Relaxed structures: MgHgZn4S6

One point defect at a time was put into MgHgZn4S6: S vacancy (site 2 of 6); Mg-on-Zn antisite (site 1 of 4); Mg-on-Zn antisite (site 4 of 4). The perfect cell has 36 atoms. Its lattice was held, and the atoms relaxed.

MgHgZn4S6 (P3m1), relaxed in HSE06 (VASP):
{"group": "P3m1", "cell": {"a": 3.913, "c": 19.309}, "sites": [["Hg", "1b", "1/3", "2/3", 0.1645], ["Mg", "1b", "1/3", "2/3", 0.8293], ["S", "1a", 0, 0, 0.3808], ["S", "1a", 0, 0, 0.8733], ["S", "1b", "1/3", "2/3", 0.0336], ["S", "1b", "1/3", "2/3", 0.7024], ["S", "1c", "2/3", "1/3", 0.2214], ["S", "1c", "2/3", "1/3", 0.5416], ["Zn", "1a", 0, 0, 0.5026], ["Zn", "1a", 0, 0, 0.9949], ["Zn", "1c", "2/3", "1/3", 0.3426], ["Zn", "1c", "2/3", "1/3", 0.663]]}

A neutral S vacancy (site 2 of 6) in MgHgZn4S6 (P3m1), 36-atom cell, relaxed in HSE06 (VASP):
35
Lattice="5.8693 3.3886 0 -5.8693 3.3886 0 0 0 19.3092" pbc="T T T"
Zn 0 0.051 0.123
Zn -1.953 3.425 0.118
Zn 1.953 3.425 0.118
S 0 0.131 2.469
S -1.952 3.464 2.461
S 1.952 3.464 2.461
Mg -3.93 2.344 3.316
Mg 3.931 2.344 3.316
Mg 0 2.389 3.426
S -3.942 2.406 5.757
S 3.942 2.406 5.757
S 0 2.519 5.899
Zn -1.975 1.287 6.427
Zn 1.975 1.287 6.427
Zn 0 4.827 6.989
S -3.946 4.481 8.792
S 3.946 4.481 8.792
Zn 0 6.202 9.199
Zn -2.306 3.16 9.681
Zn 2.306 3.16 9.681
S 0 6.641 11.729
S -1.954 3.298 11.938
S 1.954 3.298 11.938
Zn -3.977 4.384 12.64
Zn 3.977 4.384 12.64
Zn 0 4.497 12.659
S -3.922 4.468 14.98
S 0 4.473 14.993
S 3.922 4.468 14.98
Hg 0 2.209 16.122
Hg -1.959 5.605 16.119
Hg 1.959 5.605 16.119
S -3.914 2.294 18.649
S 0 2.297 18.641
S 3.914 2.294 18.649

A neutral S vacancy (site 2 of 6) in MgHgZn4S6 (P3m1), 36-atom cell, relaxed in PBEsol (VASP):
35
Lattice="5.8074 3.3529 0 -5.8074 3.3529 0 0 0 19.1659" pbc="T T T"
Zn 0 0.044 0.113
Zn -1.932 3.383 0.109
Zn 1.932 3.383 0.109
S 0 0.127 2.435
S -1.932 3.416 2.428
S 1.932 3.416 2.428
Mg -3.892 2.309 3.314
Mg 3.892 2.309 3.314
Mg 0 2.358 3.426
S -3.915 2.372 5.758
S 3.915 2.372 5.758
S 0 2.509 5.897
Zn -1.953 1.275 6.402
Zn 1.953 1.275 6.402
Zn 0 4.765 6.993
S -3.925 4.432 8.734
S 3.925 4.432 8.734
Zn 0 6.137 9.156
Zn -2.24 3.163 9.583
Zn 2.241 3.163 9.583
S 0 6.571 11.621
S -1.925 3.271 11.834
S 1.925 3.271 11.834
Zn -3.929 4.344 12.515
Zn 3.929 4.344 12.515
Zn 0 4.451 12.56
S -3.882 4.42 14.829
S 3.882 4.42 14.829
S 0 4.429 14.861
Hg 0 2.182 16.003
Hg -1.947 5.547 16.002
Hg 1.947 5.547 16.002
S -3.872 2.264 18.511
S 0 2.267 18.502
S 3.872 2.264 18.511

A neutral S vacancy (site 2 of 6) in MgHgZn4S6 (P3m1), 36-atom cell, relaxed in r2SCAN (VASP):
35
Lattice="5.8351 3.3689 0 -5.8351 3.3689 0 0 0 19.2749" pbc="T T T"
Zn 0 0.039 0.132
Zn -1.941 3.4 0.127
Zn 1.941 3.4 0.127
S 0 0.132 2.463
S -1.941 3.444 2.455
S 1.941 3.444 2.455
Mg -3.908 2.331 3.326
Mg 3.908 2.331 3.326
Mg 0 2.377 3.434
S -3.924 2.392 5.765
S 3.924 2.391 5.765
S 0 2.513 5.905
Zn -1.963 1.284 6.43
Zn 1.963 1.284 6.43
Zn 0 4.796 7.011
S -3.931 4.457 8.775
S 3.931 4.457 8.775
Zn 0 6.151 9.183
Zn -2.288 3.152 9.652
Zn 2.288 3.152 9.652
S 0 6.601 11.684
S -1.941 3.284 11.897
S 1.941 3.284 11.897
Zn -3.957 4.364 12.595
Zn 3.957 4.364 12.595
Zn 0 4.47 12.618
S -3.902 4.44 14.915
S 0 4.445 14.931
S 3.902 4.44 14.915
Hg 0 2.194 16.111
Hg -1.95 5.57 16.101
Hg 1.95 5.57 16.101
S -3.89 2.276 18.629
S 0 2.278 18.625
S 3.89 2.276 18.629

A neutral Mg-on-Zn antisite (site 1 of 4) in MgHgZn4S6 (P3m1), 36-atom cell, relaxed in HSE06 (VASP):
{"group": "P31m", "cell": {"a": 6.777, "c": 19.309}, "sites": [["Hg", "3c", 0, 0.3328, 0.8355], ["Mg", "1a", 0, 0, 0.3368], ["Mg", "3c", 0, 0.3357, 0.1695], ["S", "1a", 0, 0, 0.4621], ["S", "1a", 0, 0, 0.7785], ["S", "2b", "1/3", "2/3", 0.4586], ["S", "2b", "1/3", "2/3", 0.7791], ["S", "3c", 0, 0.3335, 0.9662], ["S", "3c", 0, 0.3423, 0.296], ["S", "3c", 0, 0.6658, 0.6201], ["S", "3c", 0, 0.6684, 0.1259], ["Zn", "1a", 0, 0, 0.6574], ["Zn", "2b", "1/3", "2/3", 0.3369], ["Zn", "2b", "1/3", "2/3", 0.6582], ["Zn", "3c", 0, 0.6652, 0.4986], ["Zn", "3c", 0, 0.6671, 0.0046]]}

A neutral Mg-on-Zn antisite (site 1 of 4) in MgHgZn4S6 (P3m1), 36-atom cell, relaxed in PBEsol (VASP):
{"group": "P31m", "cell": {"a": 6.706, "c": 19.166}, "sites": [["Hg", "3c", 0, 0.3326, 0.8357], ["Mg", "1a", 0, 0, 0.3379], ["Mg", "3c", 0, 0.3362, 0.17], ["S", "1a", 0, 0, 0.4637], ["S", "1a", 0, 0, 0.777], ["S", "2b", "1/3", "2/3", 0.4592], ["S", "2b", "1/3", "2/3", 0.7778], ["S", "3c", 0, 0.3336, 0.9661], ["S", "3c", 0, 0.345, 0.2971], ["S", "3c", 0, 0.6655, 0.62], ["S", "3c", 0, 0.6688, 0.1246], ["Zn", "1a", 0, 0, 0.6567], ["Zn", "2b", "1/3", "2/3", 0.3381], ["Zn", "2b", "1/3", "2/3", 0.6578], ["Zn", "3c", 0, 0.6646, 0.4989], ["Zn", "3c", 0, 0.6672, 0.0038]]}

A neutral Mg-on-Zn antisite (site 1 of 4) in MgHgZn4S6 (P3m1), 36-atom cell, relaxed in r2SCAN (VASP):
{"group": "P31m", "cell": {"a": 6.738, "c": 19.275}, "sites": [["Hg", "3c", 0, 0.3325, 0.8363], ["Mg", "1a", 0, 0, 0.3374], ["Mg", "3c", 0, 0.3359, 0.17], ["S", "1a", 0, 0, 0.4625], ["S", "1a", 0, 0, 0.7767], ["S", "2b", "1/3", "2/3", 0.4586], ["S", "2b", "1/3", "2/3", 0.7776], ["S", "3c", 0, 0.3338, 0.9669], ["S", "3c", 0, 0.3434, 0.2965], ["S", "3c", 0, 0.6655, 0.6194], ["S", "3c", 0, 0.6686, 0.1257], ["Zn", "1a", 0, 0, 0.6564], ["Zn", "2b", "1/3", "2/3", 0.3376], ["Zn", "2b", "1/3", "2/3", 0.6577], ["Zn", "3c", 0, 0.6646, 0.4984], ["Zn", "3c", 0, 0.6676, 0.0049]]}

A neutral Mg-on-Zn antisite (site 4 of 4) in MgHgZn4S6 (P3m1), 36-atom cell, relaxed in HSE06 (VASP):
{"group": "P31m", "cell": {"a": 6.777, "c": 19.309}, "sites": [["Hg", "3c", 0, 0.6645, 0.8345], ["Mg", "1a", 0, 0, 0.0045], ["Mg", "3c", 0, 0.6655, 0.1718], ["S", "1a", 0, 0, 0.1299], ["S", "1a", 0, 0, 0.6188], ["S", "2b", "1/3", "2/3", 0.1269], ["S", "2b", "1/3", "2/3", 0.6191], ["S", "3c", 0, 0.3316, 0.7779], ["S", "3c", 0, 0.3333, 0.4587], ["S", "3c", 0, 0.6568, 0.9651], ["S", "3c", 0, 0.6661, 0.2984], ["Zn", "1a", 0, 0, 0.4973], ["Zn", "2b", "1/3", "2/3", 0.0052], ["Zn", "2b", "1/3", "2/3", 0.4974], ["Zn", "3c", 0, 0.333, 0.3375], ["Zn", "3c", 0, 0.3331, 0.6569]]}

A neutral Mg-on-Zn antisite (site 4 of 4) in MgHgZn4S6 (P3m1), 36-atom cell, relaxed in PBEsol (VASP):
{"group": "P31m", "cell": {"a": 6.706, "c": 19.166}, "sites": [["Hg", "3c", 0, 0.6642, 0.8345], ["Mg", "1a", 0, 0, 0.0037], ["Mg", "3c", 0, 0.665, 0.1728], ["S", "1a", 0, 0, 0.1297], ["S", "1a", 0, 0, 0.6184], ["S", "2b", "1/3", "2/3", 0.1259], ["S", "2b", "1/3", "2/3", 0.6187], ["S", "3c", 0, 0.3312, 0.7763], ["S", "3c", 0, 0.3333, 0.4593], ["S", "3c", 0, 0.6537, 0.9647], ["S", "3c", 0, 0.666, 0.3001], ["Zn", "1a", 0, 0, 0.4973], ["Zn", "2b", "1/3", "2/3", 0.0049], ["Zn", "2b", "1/3", "2/3", 0.4975], ["Zn", "3c", 0, 0.333, 0.3385], ["Zn", "3c", 0, 0.333, 0.6561]]}

A neutral Mg-on-Zn antisite (site 4 of 4) in MgHgZn4S6 (P3m1), 36-atom cell, relaxed in r2SCAN (VASP):
{"group": "P31m", "cell": {"a": 6.738, "c": 19.275}, "sites": [["Hg", "3c", 0, 0.6645, 0.835], ["Mg", "1a", 0, 0, 0.005], ["Mg", "3c", 0, 0.6651, 0.1725], ["S", "1a", 0, 0, 0.1303], ["S", "1a", 0, 0, 0.6181], ["S", "2b", "1/3", "2/3", 0.1267], ["S", "2b", "1/3", "2/3", 0.6184], ["S", "3c", 0, 0.3315, 0.776], ["S", "3c", 0, 0.3333, 0.4588], ["S", "3c", 0, 0.6556, 0.9656], ["S", "3c", 0, 0.6659, 0.2992], ["Zn", "1a", 0, 0, 0.4973], ["Zn", "2b", "1/3", "2/3", 0.0055], ["Zn", "2b", "1/3", "2/3", 0.4974], ["Zn", "3c", 0, 0.3328, 0.3381], ["Zn", "3c", 0, 0.3329, 0.6559]]}
